Relaxed structures: BaVS3

In BaVS3, every Ba atom was replaced by Sr or Pb. Each began in the structure of BaVS3, and the atoms and the lattice relaxed within its symmetry.

SrVS3 (P63/mmc), held on the lattice of BaVS3, spin-polarized, relaxed in PBE:
{"group": "P6_3/mmc", "cell": {"a": 6.724, "c": 5.708}, "sites": [["S", "6h", 0.1642, 0.3283, 0.25], ["Sr", "2d", "1/3", "2/3", 0.75], ["V", "2a", 0, 0, 0]]}
